Relaxed structures: In3GaAlSb5

Biaxial strain was applied to In3GaAlSb5 in the (100) plane. Positive strain is tensile. Indices refer to the conventional cell of the ordered crystal (Cm). The atoms and the rest of the lattice relaxed, so that the only stress is the imposed one.

In3GaAlSb5 (Cm), -3% biaxial strain in the (100) plane, relaxed in PBE (VASP):
{"group": "Cm", "cell": {"a": 15.202, "b": 4.444, "c": 10.856, "beta": 117.62}, "sites": [["Al", "2a", 0.3966, 0, 0.5939], ["Ga", "2a", 0.3018, 0.5, 0.2076], ["In", "2a", 0.098, 0.5, 0.4004], ["In", "2a", 0.1973, 0, 0.8055], ["In", "2a", 0.4996, 0.5, 0.9961], ["Sb", "2a", 0.1098, 0.5, 0.1493], ["Sb", "2a", 0.2085, 0, 0.5542], ["Sb", "2a", 0.3028, 0.5, 0.9648], ["Sb", "2a", 0.3949, 0, 0.3474], ["Sb", "2a", 0.4908, 0.5, 0.7308]]}

In3GaAlSb5 (Cm), -1.5% biaxial strain in the (100) plane, relaxed in PBE (VASP):
{"group": "Cm", "cell": {"a": 15.18, "b": 4.513, "c": 11.024, "beta": 118.62}, "sites": [["Al", "2a", 0.1029, 0.5, 0.4068], ["Ga", "2a", 0.198, 0, 0.7929], ["In", "2a", 0.3016, 0.5, 0.1946], ["In", "2a", 0.4011, 0, 0.5997], ["In", "2a", 0.5, 0.5, 0.0046], ["Sb", "2a", 0.0099, 0, 0.2689], ["Sb", "2a", 0.1056, 0.5, 0.6523], ["Sb", "2a", 0.1977, 0, 0.0346], ["Sb", "2a", 0.292, 0.5, 0.4452], ["Sb", "2a", 0.3913, 0, 0.8503]]}

In3GaAlSb5 (Cm), +1.5% biaxial strain in the (100) plane, relaxed in PBE (VASP):
{"group": "Cm", "cell": {"a": 15.152, "b": 4.651, "c": 11.36, "beta": 120.52}, "sites": [["Al", "2a", 0.3981, 0, 0.5924], ["Ga", "2a", 0.3026, 0.5, 0.2066], ["In", "2a", 0.0009, 0, 0.9944], ["In", "2a", 0.1008, 0.5, 0.4003], ["In", "2a", 0.2003, 0, 0.8054], ["Sb", "2a", 0.1067, 0.5, 0.1498], ["Sb", "2a", 0.2072, 0, 0.5555], ["Sb", "2a", 0.3012, 0.5, 0.9659], ["Sb", "2a", 0.3936, 0, 0.3483], ["Sb", "2a", 0.4887, 0.5, 0.7314]]}

In3GaAlSb5 (Cm), +3% biaxial strain in the (100) plane, relaxed in PBE (VASP):
{"group": "Cm", "cell": {"a": 15.155, "b": 4.719, "c": 11.528, "beta": 121.42}, "sites": [["Al", "2a", 0.3985, 0, 0.5921], ["Ga", "2a", 0.3029, 0.5, 0.2065], ["In", "2a", 0.0013, 0, 0.9941], ["In", "2a", 0.1017, 0.5, 0.4004], ["In", "2a", 0.201, 0, 0.8055], ["Sb", "2a", 0.1058, 0.5, 0.1497], ["Sb", "2a", 0.2069, 0, 0.5557], ["Sb", "2a", 0.3008, 0.5, 0.966], ["Sb", "2a", 0.3933, 0, 0.3485], ["Sb", "2a", 0.488, 0.5, 0.7313]]}

In3GaAlSb5 (Cm), +3% biaxial strain in the (100) plane, other dimensions held, relaxed in PBE (VASP):
{"group": "Cm", "cell": {"a": 15.277, "b": 4.719, "c": 11.528, "beta": 120.37}, "sites": [["Al", "2a", 0.3982, 0, 0.5924], ["Ga", "2a", 0.3024, 0.5, 0.2063], ["In", "2a", 0.0012, 0, 0.9949], ["In", "2a", 0.1014, 0.5, 0.4007], ["In", "2a", 0.2004, 0, 0.8053], ["Sb", "2a", 0.1063, 0.5, 0.1497], ["Sb", "2a", 0.207, 0, 0.5552], ["Sb", "2a", 0.3008, 0.5, 0.9653], ["Sb", "2a", 0.3936, 0, 0.3485], ["Sb", "2a", 0.4886, 0.5, 0.7317]]}
